Relaxed structures: Si2CGe

In Si2CGe, one C atom in 8 (site 2 of 2) was replaced by B, N or As. All runs used one cell of 32 atoms, in which the atoms and the lattice relaxed.

B substituting for C (site 2 of 2) in Si2CGe (P3m1), 1 in 8, relaxed in r2SCAN (VASP):
{"group": "P3m1", "cell": {"a": 6.934, "c": 11.792}, "sites": [["B", "1a", 0, 0, 0.5178], ["C", "1c", "2/3", "1/3", 0.7284], ["C", "3d", 0.0021, 0.501, 0.5178], ["C", "3d", 0.1692, 0.3383, 0.7291], ["Ge", "1a", 0, 0, 0.976], ["Ge", "1b", "1/3", "2/3", 0.2666], ["Ge", "3d", 0.0007, 0.5004, 0.9764], ["Ge", "3d", 0.3349, 0.1675, 0.2631], ["Si", "1a", 0, 0, 0.3511], ["Si", "1a", 0, 0, 0.7727], ["Si", "1b", "1/3", "2/3", 0.0669], ["Si", "1c", "2/3", "1/3", 0.566], ["Si", "3d", 0.0034, 0.5017, 0.7753], ["Si", "3d", 0.1672, 0.3344, 0.5651], ["Si", "3d", 0.3345, 0.1672, 0.0649], ["Si", "3d", 0.5005, 0.001, 0.357]]}

B substituting for C (site 2 of 2) in Si2CGe (P3m1), 1 in 8, relaxed in PBEsol (VASP):
{"group": "P3m1", "cell": {"a": 6.871, "c": 11.857}, "sites": [["B", "1a", 0, 0, 0.5204], ["C", "1c", "2/3", "1/3", 0.728], ["C", "3d", 0.0019, 0.501, 0.5204], ["C", "3d", 0.1691, 0.3382, 0.7284], ["Ge", "1a", 0, 0, 0.9715], ["Ge", "1b", "1/3", "2/3", 0.2674], ["Ge", "3d", 0.0019, 0.5009, 0.9733], ["Ge", "3d", 0.3349, 0.1674, 0.2624], ["Si", "1a", 0, 0, 0.3551], ["Si", "1a", 0, 0, 0.7677], ["Si", "1b", "1/3", "2/3", 0.0696], ["Si", "1c", "2/3", "1/3", 0.5662], ["Si", "3d", 0.0029, 0.5014, 0.7719], ["Si", "3d", 0.1678, 0.3356, 0.5654], ["Si", "3d", 0.334, 0.167, 0.0659], ["Si", "3d", 0.5011, 0.0022, 0.3609]]}

N substituting for C (site 2 of 2) in Si2CGe (P3m1), 1 in 8, relaxed in r2SCAN (VASP):
{"group": "P3m1", "cell": {"a": 6.99, "c": 11.612}, "sites": [["C", "1c", "2/3", "1/3", 0.7266], ["C", "3d", 0.0065, 0.5032, 0.5161], ["C", "3d", 0.1672, 0.3345, 0.7266], ["Ge", "1a", 0, 0, 0.9762], ["Ge", "1b", "1/3", "2/3", 0.2639], ["Ge", "3d", 0.3281, 0.1641, 0.269], ["Ge", "3d", 0.5011, 0.0022, 0.9786], ["N", "1a", 0, 0, 0.5193], ["Si", "1a", 0, 0, 0.364], ["Si", "1a", 0, 0, 0.7721], ["Si", "1b", "1/3", "2/3", 0.0629], ["Si", "1c", "2/3", "1/3", 0.5631], ["Si", "3d", 0.0008, 0.5004, 0.353], ["Si", "3d", 0.1756, 0.3513, 0.5642], ["Si", "3d", 0.3308, 0.1654, 0.0664], ["Si", "3d", 0.5005, 0.001, 0.7742]]}

N substituting for C (site 2 of 2) in Si2CGe (P3m1), 1 in 8, relaxed in PBEsol (VASP):
{"group": "P3m1", "cell": {"a": 6.934, "c": 11.649}, "sites": [["C", "1c", "2/3", "1/3", 0.7262], ["C", "3d", 0.0034, 0.5017, 0.5185], ["C", "3d", 0.1666, 0.3332, 0.7261], ["Ge", "1a", 0, 0, 0.9738], ["Ge", "1b", "1/3", "2/3", 0.2638], ["Ge", "3d", 0.3275, 0.1638, 0.2689], ["Ge", "3d", 0.5013, 0.0026, 0.9754], ["N", "1a", 0, 0, 0.5228], ["Si", "1a", 0, 0, 0.3679], ["Si", "1a", 0, 0, 0.7698], ["Si", "1b", "1/3", "2/3", 0.0637], ["Si", "1c", "2/3", "1/3", 0.5631], ["Si", "3d", 0.0008, 0.5004, 0.3563], ["Si", "3d", 0.1734, 0.3468, 0.5637], ["Si", "3d", 0.3311, 0.1655, 0.0675], ["Si", "3d", 0.5005, 0.001, 0.7707]]}

As substituting for C (site 2 of 2) in Si2CGe (P3m1), 1 in 8, relaxed in r2SCAN (VASP):
{"group": "P3m1", "cell": {"a": 7.126, "c": 11.729}, "sites": [["As", "1a", 0, 0, 0.5173], ["C", "1c", "2/3", "1/3", 0.7289], ["C", "3d", 0.0152, 0.5076, 0.5177], ["C", "3d", 0.1765, 0.3529, 0.7316], ["Ge", "1a", 0, 0, 0.9793], ["Ge", "1b", "1/3", "2/3", 0.2656], ["Ge", "3d", 0.0008, 0.5004, 0.9791], ["Ge", "3d", 0.3483, 0.1742, 0.2639], ["Si", "1a", 0, 0, 0.321], ["Si", "1a", 0, 0, 0.7714], ["Si", "1b", "1/3", "2/3", 0.0642], ["Si", "1c", "2/3", "1/3", 0.5658], ["Si", "3d", 0.0044, 0.5022, 0.3556], ["Si", "3d", 0.0075, 0.5037, 0.7778], ["Si", "3d", 0.1922, 0.3844, 0.5715], ["Si", "3d", 0.3362, 0.1681, 0.0623]]}

As substituting for C (site 2 of 2) in Si2CGe (P3m1), 1 in 8, relaxed in PBEsol (VASP):
{"group": "P3m1", "cell": {"a": 7.089, "c": 11.739}, "sites": [["As", "1a", 0, 0, 0.5163], ["C", "1c", "2/3", "1/3", 0.7291], ["C", "3d", 0.0103, 0.5052, 0.5198], ["C", "3d", 0.1745, 0.3489, 0.7318], ["Ge", "1a", 0, 0, 0.978], ["Ge", "1b", "1/3", "2/3", 0.2667], ["Ge", "3d", 0.0012, 0.5006, 0.9773], ["Ge", "3d", 0.3507, 0.1753, 0.2634], ["Si", "1a", 0, 0, 0.3195], ["Si", "1a", 0, 0, 0.7701], ["Si", "1b", "1/3", "2/3", 0.0651], ["Si", "1c", "2/3", "1/3", 0.5656], ["Si", "3d", 0.0038, 0.5019, 0.3578], ["Si", "3d", 0.0052, 0.5026, 0.7761], ["Si", "3d", 0.1922, 0.3844, 0.5719], ["Si", "3d", 0.3368, 0.1684, 0.0625]]}
